Relaxed structures: Sn2GeSi

In Sn2GeSi, every Ge atom was replaced by C or Pb. Each began in the structure of Sn2GeSi, and the atoms and the lattice relaxed within its symmetry.

Sn2CSi (Pmm2), unstable to distortion according to a learned potential, relaxed in PBEsol (GPAW):
{"group": "Pmm2", "cell": {"a": 3.204, "b": 4.206, "c": 5.931}, "sites": [["C", "1d", 0.5, 0.5, 0.5152], ["Si", "1b", 0, 0.5, 0.6841], ["Sn", "1a", 0, 0, 0.941], ["Sn", "1c", 0.5, 0, 0.3596]]}

Sn2PbSi (Pmm2), relaxed in PBEsol (GPAW):
{"group": "Pmm2", "cell": {"a": 4.446, "b": 4.499, "c": 6.388}, "sites": [["Pb", "1d", 0.5, 0.5, 0.4779], ["Si", "1c", 0.5, 0, 0.2444], ["Sn", "1a", 0, 0, 0.0198], ["Sn", "1b", 0, 0.5, 0.758]]}

Sn2PbSi (Pmm2), held on the lattice of Sn2GeSi, relaxed in PBEsol (GPAW):
{"group": "Pmm2", "cell": {"a": 4.23, "b": 4.286, "c": 6.086}, "sites": [["Pb", "1d", 0.5, 0.5, 0.5212], ["Si", "1b", 0, 0.5, 0.7576], ["Sn", "1a", 0, 0, 0.9762], ["Sn", "1c", 0.5, 0, 0.2451]]}
